Relaxed structures: BaZnCO3F2

In BaZnCO3F2, one F atom in 12 was replaced by H, Se or Br. All runs used one cell of 48 atoms, in which the atoms and the lattice relaxed.

BaZnCO3F2 (P63/m), relaxed in r2SCAN:
{"group": "P6_3/m", "cell": {"a": 4.852, "c": 9.816}, "sites": [["Ba", "2b", 0, 0, 0], ["C", "2d", "1/3", "2/3", 0.75], ["F", "4f", "1/3", "2/3", 0.0457], ["O", "6h", 0.1035, 0.3777, 0.75], ["Zn", "2c", "1/3", "2/3", 0.25]]}

H substituting for F in BaZnCO3F2 (P63/m), 1 in 12, relaxed in r2SCAN:
{"group": "P3", "cell": {"a": 8.427, "c": 9.748}, "sites": [["Ba", "3d", 0.0088, 0.3338, 0.9987], ["Ba", "3d", 0.3373, 0.0041, 0.5029], ["C", "1a", 0, 0, 0.2487], ["C", "1b", "1/3", "2/3", 0.2497], ["C", "1c", "2/3", "1/3", 0.2488], ["C", "3d", 0.0035, 0.6684, 0.7497], ["F", "1a", 0, 0, 0.5445], ["F", "1a", 0, 0, 0.9562], ["F", "1b", "1/3", "2/3", 0.5429], ["F", "1b", "1/3", "2/3", 0.9544], ["F", "1c", "2/3", "1/3", 0.5606], ["F", "3d", 0.3354, 0.3328, 0.4546], ["F", "3d", 0.3396, 0.3342, 0.044], ["H", "1c", "2/3", "1/3", 0.9379], ["O", "3d", 0.0587, 0.1729, 0.2486], ["O", "3d", 0.1607, 0.5514, 0.2493], ["O", "3d", 0.176, 0.7867, 0.7493], ["O", "3d", 0.2759, 0.1625, 0.7514], ["O", "3d", 0.4944, 0.2165, 0.2487], ["O", "3d", 0.5024, 0.4525, 0.7489], ["Zn", "1a", 0, 0, 0.749], ["Zn", "1b", "1/3", "2/3", 0.7472], ["Zn", "1c", "2/3", "1/3", 0.7709], ["Zn", "3d", 0.3346, 0.3335, 0.2502]]}

H substituting for F in BaZnCO3F2 (P63/m), 1 in 12, relaxed in PBEsol:
{"group": "P3", "cell": {"a": 8.389, "c": 9.689}, "sites": [["Ba", "3d", 0.0099, 0.334, 0.9987], ["Ba", "3d", 0.3386, 0.0054, 0.5032], ["C", "1a", 0, 0, 0.2488], ["C", "1b", "1/3", "2/3", 0.2498], ["C", "1c", "2/3", "1/3", 0.2474], ["C", "3d", 0.0032, 0.6681, 0.7498], ["F", "1a", 0, 0, 0.5426], ["F", "1a", 0, 0, 0.9582], ["F", "1b", "1/3", "2/3", 0.5406], ["F", "1b", "1/3", "2/3", 0.9562], ["F", "1c", "2/3", "1/3", 0.5598], ["F", "3d", 0.3369, 0.3326, 0.4564], ["F", "3d", 0.3398, 0.3346, 0.0416], ["H", "1c", "2/3", "1/3", 0.9417], ["O", "3d", 0.059, 0.1742, 0.2487], ["O", "3d", 0.1595, 0.5503, 0.2494], ["O", "3d", 0.177, 0.7874, 0.749], ["O", "3d", 0.2759, 0.1612, 0.7516], ["O", "3d", 0.4932, 0.2153, 0.2475], ["O", "3d", 0.504, 0.4534, 0.7493], ["Zn", "1a", 0, 0, 0.7488], ["Zn", "1b", "1/3", "2/3", 0.7467], ["Zn", "1c", "2/3", "1/3", 0.7735], ["Zn", "3d", 0.3346, 0.3335, 0.25]]}

Se substituting for F in BaZnCO3F2 (P63/m), 1 in 12, spin-polarized, relaxed in r2SCAN:
{"group": "P3", "cell": {"a": 8.485, "c": 10.081}, "sites": [["Ba", "3d", 0.0023, 0.3337, 0.4997], ["Ba", "3d", 0.0343, 0.3315, 0.0043], ["C", "1a", 0, 0, 0.2532], ["C", "1b", "1/3", "2/3", 0.2508], ["C", "1c", "2/3", "1/3", 0.2668], ["C", "3d", 0.0037, 0.6693, 0.7402], ["F", "1a", 0, 0, 0.5436], ["F", "1a", 0, 0, 0.9493], ["F", "1b", "1/3", "2/3", 0.5471], ["F", "1b", "1/3", "2/3", 0.9521], ["F", "1c", "2/3", "1/3", 0.5379], ["F", "3d", 0.0082, 0.6713, 0.4542], ["F", "3d", 0.3318, 0.329, 0.0565], ["O", "3d", 0.0619, 0.1726, 0.2526], ["O", "3d", 0.1615, 0.5526, 0.2502], ["O", "3d", 0.1759, 0.7832, 0.7527], ["O", "3d", 0.2716, 0.1621, 0.7437], ["O", "3d", 0.4951, 0.2181, 0.2664], ["O", "3d", 0.4997, 0.4479, 0.7257], ["Se", "1c", "2/3", "1/3", 0.968], ["Zn", "1a", 0, 0, 0.7434], ["Zn", "1b", "1/3", "2/3", 0.7451], ["Zn", "1c", "2/3", "1/3", 0.7329], ["Zn", "3d", 0.3391, 0.334, 0.2568]]}

Se substituting for F in BaZnCO3F2 (P63/m), 1 in 12, spin-polarized, relaxed in PBEsol:
{"group": "P3", "cell": {"a": 8.444, "c": 10.024}, "sites": [["Ba", "3d", 0.0026, 0.3348, 0.5], ["Ba", "3d", 0.0349, 0.3307, 0.0035], ["C", "1a", 0, 0, 0.2524], ["C", "1b", "1/3", "2/3", 0.2492], ["C", "1c", "2/3", "1/3", 0.2683], ["C", "3d", 0.0035, 0.669, 0.7404], ["F", "1a", 0, 0, 0.5416], ["F", "1a", 0, 0, 0.9509], ["F", "1b", "1/3", "2/3", 0.5458], ["F", "1b", "1/3", "2/3", 0.9547], ["F", "1c", "2/3", "1/3", 0.5376], ["F", "3d", 0.0109, 0.6724, 0.4558], ["F", "3d", 0.3313, 0.327, 0.0537], ["O", "3d", 0.0618, 0.1738, 0.2518], ["O", "3d", 0.1602, 0.5515, 0.2486], ["O", "3d", 0.1769, 0.7842, 0.7534], ["O", "3d", 0.272, 0.161, 0.7437], ["O", "3d", 0.4937, 0.2176, 0.2681], ["O", "3d", 0.5013, 0.4493, 0.7262], ["Se", "1c", "2/3", "1/3", 0.9711], ["Zn", "1a", 0, 0, 0.7426], ["Zn", "1b", "1/3", "2/3", 0.7455], ["Zn", "1c", "2/3", "1/3", 0.7351], ["Zn", "3d", 0.3386, 0.334, 0.2565]]}

Br substituting for F in BaZnCO3F2 (P63/m), 1 in 12, relaxed in r2SCAN:
{"group": "P3", "cell": {"a": 8.476, "c": 10.119}, "sites": [["Ba", "3d", 0.0035, 0.3335, 0.4984], ["Ba", "3d", 0.0316, 0.3318, 0.0063], ["Br", "1c", "2/3", "1/3", 0.9623], ["C", "1a", 0, 0, 0.2552], ["C", "1b", "1/3", "2/3", 0.2539], ["C", "1c", "2/3", "1/3", 0.2635], ["C", "3d", 0.001, 0.6676, 0.7401], ["F", "1a", 0, 0, 0.5455], ["F", "1a", 0, 0, 0.9494], ["F", "1b", "1/3", "2/3", 0.5481], ["F", "1b", "1/3", "2/3", 0.9516], ["F", "1c", "2/3", "1/3", 0.5297], ["F", "3d", 0.0021, 0.6708, 0.0598], ["F", "3d", 0.0063, 0.671, 0.4543], ["O", "3d", 0.0604, 0.1724, 0.2547], ["O", "3d", 0.1616, 0.5516, 0.2534], ["O", "3d", 0.1734, 0.78, 0.753], ["O", "3d", 0.2723, 0.1609, 0.7443], ["O", "3d", 0.495, 0.2177, 0.2628], ["O", "3d", 0.5022, 0.4456, 0.7243], ["Zn", "1a", 0, 0, 0.745], ["Zn", "1b", "1/3", "2/3", 0.746], ["Zn", "1c", "2/3", "1/3", 0.7233], ["Zn", "3d", 0.3385, 0.334, 0.2574]]}

Br substituting for F in BaZnCO3F2 (P63/m), 1 in 12, relaxed in PBEsol:
{"group": "P3", "cell": {"a": 8.436, "c": 10.063}, "sites": [["Ba", "3d", 0.0037, 0.3342, 0.4984], ["Ba", "3d", 0.032, 0.3309, 0.006], ["Br", "1c", "2/3", "1/3", 0.9646], ["C", "1a", 0, 0, 0.2554], ["C", "1b", "1/3", "2/3", 0.2526], ["C", "1c", "2/3", "1/3", 0.2644], ["C", "3d", 0.001, 0.6675, 0.7402], ["F", "1a", 0, 0, 0.5429], ["F", "1a", 0, 0, 0.9507], ["F", "1b", "1/3", "2/3", 0.5468], ["F", "1b", "1/3", "2/3", 0.9544], ["F", "1c", "2/3", "1/3", 0.529], ["F", "3d", 0.0013, 0.6726, 0.0575], ["F", "3d", 0.0084, 0.6717, 0.456], ["O", "3d", 0.06, 0.1736, 0.2548], ["O", "3d", 0.1603, 0.5506, 0.2521], ["O", "3d", 0.1746, 0.7811, 0.7537], ["O", "3d", 0.2722, 0.1597, 0.7435], ["O", "3d", 0.4936, 0.2171, 0.2637], ["O", "3d", 0.5036, 0.447, 0.7249], ["Zn", "1a", 0, 0, 0.7439], ["Zn", "1b", "1/3", "2/3", 0.7464], ["Zn", "1c", "2/3", "1/3", 0.7247], ["Zn", "3d", 0.3379, 0.3339, 0.2573]]}
